Pb2GeGa5 (P3m1)

This crystal was modelled from Sn2GeSi5 (P3m1; itself made from Si by substitution) by replacing Si by Ga, then replacing Sn by Pb.

How was it computed?
Structure relaxed by r2SCAN in the program VASP. Relaxed separately: the machine-learned potential PET-MAD-S 1.6.

Computing times, on virtual CPUs of a shared AMD EPYC server
Method | k-points | One run
r2SCAN (VASP) | 10×10×3 | not given
r2SCAN (GPAW) | 10×10×3 | 8.6 min on 8 CPUs
MS2 (GPAW) | 10×10×3 | 8.4 min on 8 CPUs
PET-MAD-S 1.6 | n/a | under 1 s on 1 CPU
One run is the wall time to compute the 8-atom cell from scratch, at fixed geometry with those k-points, plus any analysis of its bands, orbitals and charges, which differs between methods.

A machine-learned potential finds that this structure, once disturbed, distorts and gains at least 9 meV per atom. The density of states is a broadened average over interpolated bands, and can be 20% or more from the value at the Fermi level itself.

Where are the atoms?
The crystal is trigonal (P3m1). Its primitive cell in extended XYZ format, in Å:
8
Lattice="4.083 0 0 -2.0415 3.536 0 0 0 13.8825" pbc="T T T"
Ga 0 0 5.494
Ga 0 0 2.899
Ga 0 2.357 4.314
Ga 0 2.357 1.686
Ga 2.042 1.179 8.378
Ge 0 0 7.931
Pb 0 0 13.592
Pb 2.042 1.179 11.237

What does the calculation predict?
Property | r2SCAN | PET-MAD-S 1.6
Formation energy (eV/atom) | 0.114 | 0.100
Volume per atom (Å³) | 25.05 | 24.91
Bulk modulus (GPa) | n/a | 49
Density of states at E_F (states/eV per atom) | 0.40 | n/a

It has no band gap in r2SCAN, and the states at the Fermi level are mainly Ga p and Pb p.

What is known of its stability?
At 0 K, PET-MAD-S 1.6 finds it unstable, with imaginary vibration in a supercell of 32 atoms (down to 37i cm⁻¹). In r2SCAN it is unstable against its elements.